Tetragonal Zr2Pd3AlCl2 from first principles

Zr2Pd3AlCl2 was derived from Ti2Pd3AlI2 (I-4m2; itself made from Pd5AlI2 by substitution) by replacing I by Cl, then replacing Ti by Zr.

The geometry is from PBE+D3(BJ) (420 eV cutoff) under symmetry constraints.

Computing times, on virtual CPUs of a shared Intel Xeon (Granite Rapids) server
Method | k-points | One run
PBE+D3(BJ) | 11×11×11 | 3.5 min on 2 CPUs
One run is the wall time to compute the 8-atom cell from scratch, at fixed geometry with those k-points, plus any analysis of its bands, orbitals and charges, which differs between methods.

A machine-learned potential finds that this structure, once disturbed, distorts and gains at least 90 meV per atom. The density of states is a broadened average over interpolated bands, and can be 20% or more from the value at the Fermi level itself.

The crystal is tetragonal (I-4m2). Its primitive cell in JSON:
{"lattice_angstrom": [[0.0, -3.4869, 0.0], [-3.4869, 0.0, 0.0], [1.7434, -1.7434, -13.1053]], "species": ["Al", "Zr", "Zr", "Pd", "Pd", "Pd", "Cl", "Cl"], "fractional": [[0.5, 0.5, 0.0], [0.1268, 0.3732, 0.7464], [0.3732, 0.1268, 0.2536], [0.5804, 0.9196, 0.8391], [0.9196, 0.5804, 0.1609], [0.0, 0.0, 0.0], [0.199, 0.801, 0.6019], [0.801, 0.199, 0.3981]]}

Formation energy (eV/atom): PBE+D3(BJ) gives −0.886
Volume per atom (Å³): PBE+D3(BJ) gives 19.92
Density of states at E_F (states/eV per atom): PBE+D3(BJ) gives 0.52

It has no band gap in PBE+D3(BJ).